Relaxed structures: IrCu2Al4

The amount of Ag in IrCu2Al4 was varied, by putting it in place of one Cu atom in cells of 28 and 14 atoms. In each cell the atoms and the lattice relaxed.

IrCu2Al4 (Cmmm), relaxed in HSE12s (our DFT code):
{"group": "Cmmm", "cell": {"a": 6.077, "b": 8.095, "c": 4.103}, "sites": [["Al", "4e", 0.25, 0.25, 0], ["Al", "4h", 0.2265, 0.5, 0.5], ["Cu", "4j", 0, 0.2361, 0.5], ["Ir", "2a", 0, 0, 0]]}

Ag substituting for Cu in IrCu2Al4 (Cmmm), 12.5% Ag, relaxed in r2SCAN (our DFT code):
{"group": "Fmm2", "cell": {"a": 8.199, "b": 12.244, "c": 16.246}, "sites": [["Ag", "4a", 0, 0, 0.1272], ["Al", "8c", 0, 0.1135, 0.5003], ["Al", "8c", 0, 0.1161, 0.9956], ["Al", "8c", 0, 0.1371, 0.7504], ["Al", "8c", 0, 0.1376, 0.2523], ["Al", "16e", 0.2426, 0.1286, 0.6265], ["Al", "16e", 0.2497, 0.1248, 0.8752], ["Cu", "4a", 0, 0, 0.3696], ["Cu", "4a", 0, 0, 0.6312], ["Cu", "4a", 0, 0, 0.8684], ["Cu", "8c", 0, 0.2462, 0.119], ["Cu", "8c", 0, 0.2485, 0.3803], ["Ir", "8b", 0.25, 0.25, 0.4995], ["Ir", "8d", 0.247, 0, 0.751]]}

Ag substituting for Cu in IrCu2Al4 (Cmmm), 12.5% Ag, relaxed in PBEsol (our DFT code):
{"group": "Fmm2", "cell": {"a": 8.176, "b": 12.235, "c": 16.221}, "sites": [["Ag", "4a", 0, 0, 0.1279], ["Al", "8c", 0, 0.1128, 0.5003], ["Al", "8c", 0, 0.1153, 0.9957], ["Al", "8c", 0, 0.1378, 0.7504], ["Al", "8c", 0, 0.1383, 0.2522], ["Al", "16e", 0.2427, 0.1285, 0.6265], ["Al", "16e", 0.2497, 0.1248, 0.8752], ["Cu", "4a", 0, 0, 0.3689], ["Cu", "4a", 0, 0, 0.6319], ["Cu", "4a", 0, 0, 0.8677], ["Cu", "8c", 0, 0.2461, 0.1183], ["Cu", "8c", 0, 0.2486, 0.381], ["Ir", "8b", 0.25, 0.25, 0.4995], ["Ir", "8d", 0.247, 0, 0.751]]}

Ag substituting for Cu in IrCu2Al4 (Cmmm), 12.5% Ag, relaxed in HSE06 (our DFT code):
{"group": "Fmm2", "cell": {"a": 8.236, "b": 12.261, "c": 16.258}, "sites": [["Ag", "4a", 0, 0, 0.1283], ["Al", "8c", 0, 0.1134, 0.5002], ["Al", "8c", 0, 0.1158, 0.996], ["Al", "8c", 0, 0.1369, 0.7503], ["Al", "8c", 0, 0.1381, 0.2522], ["Al", "16e", 0.243, 0.1282, 0.6263], ["Al", "16e", 0.2496, 0.1248, 0.8752], ["Cu", "4a", 0, 0, 0.3686], ["Cu", "4a", 0, 0, 0.6321], ["Cu", "4a", 0, 0, 0.8676], ["Cu", "8c", 0, 0.2466, 0.118], ["Cu", "8c", 0, 0.2487, 0.3813], ["Ir", "8b", 0.25, 0.25, 0.4995], ["Ir", "8d", 0.2472, 0, 0.7511]]}

Ag substituting for Cu in IrCu2Al4 (Cmmm), 25% Ag, relaxed in r2SCAN (our DFT code):
14
Lattice="6.1448 0 0 -3.0724 -4.0822 -4.1303 3.0724 4.0822 -4.1303" pbc="T T T"
Ir 0 -0.009 -8.245
Cu 0 -1.957 -6.195
Al 1.631 0.05 -6.195
Al 4.514 0.05 -6.195
Cu 6.145 1.958 -6.195
Al 1.583 2.014 -4.17
Al 4.562 2.014 -4.17
Al -1.49 -2.068 -4.091
Al 1.49 -2.068 -4.091
Ir 0 -0.009 -4.146
Cu 0 -1.925 -2.065
Al 1.701 -0.028 -2.065
Al 4.443 -0.028 -2.065
Ag 6.145 2.005 -2.065

Ag substituting for Cu in IrCu2Al4 (Cmmm), 25% Ag, relaxed in PBEsol (our DFT code):
14
Lattice="6.1422 0 0 -3.0711 -4.0757 -4.1151 3.0711 4.0757 -4.1151" pbc="T T T"
Ir 0 -0.009 -8.214
Cu 0 -1.942 -6.173
Al 1.642 0.049 -6.173
Al 4.5 0.049 -6.173
Cu 6.142 1.944 -6.173
Al 1.581 2.011 -4.153
Al 4.561 2.011 -4.153
Al -1.49 -2.064 -4.077
Al 1.49 -2.064 -4.077
Ir 0 -0.009 -4.131
Cu 0 -1.911 -2.058
Al 1.708 -0.027 -2.058
Al 4.434 -0.027 -2.058
Ag 6.142 1.99 -2.058

Ag substituting for Cu in IrCu2Al4 (Cmmm), 25% Ag, relaxed in HSE12s (our DFT code):
14
Lattice="6.1395 0 0 -3.0697 -4.0817 -4.1529 3.0697 4.0817 -4.1529" pbc="T T T"
Ir 0 -0.011 -8.29
Cu 0 -1.937 -6.229
Al 1.629 0.045 -6.229
Al 4.511 0.045 -6.229
Cu 6.139 1.938 -6.229
Ir 0 -0.011 -4.169
Al 1.576 2.018 -4.191
Al 4.564 2.018 -4.191
Al -1.494 -2.064 -4.115
Al 1.494 -2.064 -4.115
Cu 0 -1.908 -2.076
Al 1.698 -0.027 -2.076
Al 4.441 -0.027 -2.076
Ag 6.139 1.986 -2.076

Ag substituting for Cu in IrCu2Al4 (Cmmm), 25% Ag, relaxed in HSE06 (our DFT code):
14
Lattice="6.1481 0 0 -3.0741 -4.0831 -4.1521 3.0741 4.0831 -4.1521" pbc="T T T"
Ir 0 -0.011 -8.288
Cu 0 -1.94 -6.228
Al 1.635 0.046 -6.228
Al 4.513 0.046 -6.228
Cu 6.148 1.94 -6.228
Ir 0 -0.011 -4.168
Al 1.578 2.018 -4.19
Al 4.57 2.018 -4.19
Al -1.496 -2.065 -4.115
Al 1.496 -2.065 -4.115
Cu 0 -1.909 -2.076
Al 1.703 -0.027 -2.076
Al 4.445 -0.027 -2.076
Ag 6.148 1.987 -2.076

Ag substituting for Cu in IrCu2Al4 (Cmmm), 25% Ag, relaxed in LDA (SIESTA):
14
Lattice="6.107 0 0 -3.0535 -4.0495 -4.0845 3.0535 4.0495 -4.0845" pbc="T T T"
Ir 0 -0.01 -8.152
Cu 0 -1.926 -6.127
Al 1.64 0.05 -6.127
Al 4.467 0.05 -6.127
Cu 6.107 1.93 -6.127
Ir 0 -0.01 -4.102
Al 1.572 1.997 -4.123
Al 4.535 1.997 -4.123
Al -1.481 -2.053 -4.046
Al 1.481 -2.053 -4.046
Cu 0 -1.893 -2.042
Al 1.705 -0.027 -2.042
Al 4.402 -0.027 -2.042
Ag 6.107 1.976 -2.042
